Crystal record: InGa2AsPSb (Pmn21)

This crystal was derived from InGa2As2Sb (Imm2; itself made from GaAs by substitution) by making a 2 + 2 superlattice of As and P (100) planes (on the ordered crystal's own axes).

r2SCAN: meta-GGA DFT (VASP), gave the structure
HSE06: hybrid DFT (VASP), at the r2SCAN geometry
PBEsol: plane-wave DFT (VASP), relaxed for itself
PET-MAD-S 1.6: machine-learned potential, relaxed for itself

Computing times, on virtual CPUs of a shared Intel Xeon server
Method | k-points | One run
r2SCAN (VASP) | 4×3×2 | not given
PBEsol (VASP) | 4×3×2 | not given
MS2 (GPAW) | 4×3×2 | 29 min on 8 CPUs
HSE06 (VASP) | 2×2×1 | not given
PET-MAD-S 1.6 | n/a | under 1 s on 1 CPU
One run is the wall time to compute the 24-atom cell from scratch, at fixed geometry with those k-points, plus any analysis of its bands, orbitals and charges, which differs between methods.

Spin-orbit coupling is left out of the properties listed below, though the crystal holds Sb. The formation energy's elemental references include orthorhombic P.

data_InGa2AsPSb
_symmetry_space_group_name_H-M 'Pmn21'
_symmetry_Int_Tables_number 31
_cell_length_a 12.559
_cell_length_b 8.287
_cell_length_c 5.88
_cell_angle_alpha 90
_cell_angle_beta 90
_cell_angle_gamma 90
loop_
_atom_site_label
_atom_site_fract_x
_atom_site_fract_y
_atom_site_fract_z
Ga1 0.3192 0.618 0.0084
Ga2 0.3214 0.132 0.0164
P1 0.3226 0.377 0.2396
As1 0.177 0.1268 0.7377
In1 0 0.6237 0.9602
In2 0 0.1256 0.9776
Sb1 0 0.3792 0.2787
Sb2 0 0.8703 0.2793

Property | r2SCAN | HSE06 | PBEsol | PET-MAD-S 1.6
Band gap (eV) | 0.21 | 0.62 | 0.00 | n/a
Formation energy (eV/atom) | −0.319 | n/a | −0.187 | −0.323
Volume per atom (Å³) | 25.50 | n/a | 25.28 | 25.45
Bulk modulus (GPa) | n/a | n/a | n/a | 58

The r2SCAN gap is so narrow that the bands may be crossed or inverted.

At 0 K, PET-MAD-S 1.6 finds no imaginary vibration in a supercell of 48 atoms.